Relaxed structures: BaVO3

In BaVO3, a fraction x of the Ba atoms was replaced by Sr. Every composition used one cell of 15 atoms with 3 of these sites, and the atoms and the lattice relaxed.

BaVO3 (R-3m), spin-polarized, relaxed in r2SCAN (our DFT code):
{"group": "R-3m", "cell": {"a": 5.565, "c": 6.817}, "sites": [["Ba", "3a", 0, 0, 0], ["O", "9e", 0, 0.5, 0], ["V", "3b", 0, 0, 0.5]]}

BaVO3 (started in R-3m), spin-polarized, relaxed in PBEsol (Quantum ESPRESSO) (doubtful):
{"group": "Pm-3m", "cell": {"a": 3.906}, "sites": [["Ba", "1a", 0, 0, 0], ["O", "3c", 0, 0.5, 0.5], ["V", "1b", 0.5, 0.5, 0.5]]}

Ba2SrV3O9 (P-3m1), spin-polarized, unstable to distortion according to a learned potential, relaxed in PBEsol (Quantum ESPRESSO) (doubtful):
{"group": "P-3m1", "cell": {"a": 5.483, "c": 6.707}, "sites": [["Ba", "2d", "1/3", "2/3", 0.6655], ["O", "3e", 0, 0.5, 0], ["O", "6i", 0.165, 0.3301, 0.3294], ["Sr", "1a", 0, 0, 0], ["V", "1b", 0, 0, 0.5], ["V", "2d", "1/3", "2/3", 0.164]]}

BaSr2V3O9 (P-3m1), unstable to distortion according to a learned potential, relaxed in PBEsol (Quantum ESPRESSO):
{"group": "P-3m1", "cell": {"a": 5.438, "c": 6.654}, "sites": [["Ba", "1b", 0, 0, 0.5], ["O", "3f", 0, 0.5, 0.5], ["O", "6i", 0.1683, 0.3366, 0.8371], ["Sr", "2d", "1/3", "2/3", 0.1664], ["V", "1a", 0, 0, 0], ["V", "2d", "1/3", "2/3", 0.6691]]}

SrVO3 (R-3m), relaxed in r2SCAN (our DFT code) (doubtful: the cells may be in different spin or electronic states, so their differences needn't come from the stated change):
{"group": "R-3m", "cell": {"a": 5.413, "c": 6.632}, "sites": [["O", "9e", 0, 0.5, 0], ["Sr", "3a", 0, 0, 0], ["V", "3b", 0, 0, 0.5]]}

SrVO3 (R-3m), relaxed in PBEsol (Quantum ESPRESSO):
{"group": "R-3m", "cell": {"a": 5.389, "c": 6.604}, "sites": [["O", "9e", 0, 0.5, 0], ["Sr", "3a", 0, 0, 0], ["V", "3b", 0, 0, 0.5]]}
